Relaxed structures: WMoTe4

Biaxial strain was applied to a sheet of WMoTe4 in its plane. Positive strain is tensile. Only the atoms relaxed in the strained cells.

A sheet of WMoTe4, -1% biaxial strain in its plane, relaxed in PBEsol (VASP):
6
Lattice="6.2006 0 0 0 3.3869 0 0 0 17.1606" pbc="T T F"
Te 5.764 0 6.497
Te 2.712 1.693 7.088
Mo 5.129 1.693 8.482
W 1.16 0 8.676
Te 3.576 0 10.071
Te 0.53 1.693 10.665

A sheet of WMoTe4, +1% biaxial strain in its plane, relaxed in PBEsol (VASP):
6
Lattice="6.3258 0 0 0 3.4553 0 0 0 17.1606" pbc="T T F"
Te 5.877 0 6.522
Te 2.76 1.728 7.124
Mo 5.237 1.728 8.48
W 1.18 0 8.678
Te 3.651 0 10.035
Te 0.547 1.728 10.641

A sheet of WMoTe4, +2% biaxial strain in its plane, relaxed in PBEsol (VASP):
6
Lattice="6.3884 0 0 0 3.4896 0 0 0 17.1606" pbc="T T F"
Te 5.934 0 6.535
Te 2.783 1.745 7.141
Mo 5.29 1.745 8.479
W 1.192 0 8.679
Te 3.69 0 10.018
Te 0.555 1.745 10.628
